In2Ga2Se3Te (Fmm2)

The starting structure is that of InGaSe2 (I4/mcm), with 1/4 of the Se replaced by Te in one ordered arrangement.

Method
GPAW relaxed the cell in PBEsol, with GPAW's PBE PAW data sets, plane waves to 550 eV, Gaussian smearing of 0.02 eV. A copy was also relaxed with the machine-learned potential PET-OMat-S.

Computing times, on virtual CPUs of a shared server
Method | k-points | One run
PBEsol (GPAW) | 6×6×6 | 2.9 min on 4 CPUs
r2SCAN+D3(BJ) (VASP) | 6×6×6 | not given
HSE03 (VASP) | 3×3×3 | not given
PET-OMat-S | n/a | under 1 s on 1 CPU
One run is the wall time to compute the 8-atom cell from scratch, at fixed geometry with those k-points, plus any analysis of its bands, orbitals and charges, which differs between methods.

A machine-learned potential finds that this structure, once disturbed, distorts and gains at least 8 meV per atom.

Properties
Property | PBEsol | PET-OMat-S
Formation energy (eV/atom) | −0.409 | −0.447
Volume per atom (Å³) | 25.58 | 28.14

It has no band gap in PBEsol.

Stability
At 0 K, PET-OMat-S finds it unstable, with imaginary vibration at the zone centre (down to 35i cm⁻¹).

Structure
data_In2Ga2Se3Te
_symmetry_space_group_name_H-M 'Fmm2'
_symmetry_Int_Tables_number 42
_cell_length_a 6.373
_cell_length_b 11.409
_cell_length_c 11.257
_cell_angle_alpha 90
_cell_angle_beta 90
_cell_angle_gamma 90
loop_
_atom_site_label
_atom_site_fract_x
_atom_site_fract_y
_atom_site_fract_z
Ga1 0.2443 0 0.004
Se1 0 0.1663 0.0029
Se2 0 0 0.6665
In1 0.25 0.25 0.25
Te1 0 0 0.3197

Ga has 3 Se at 2.45 and 1 Te at 2.64 Å.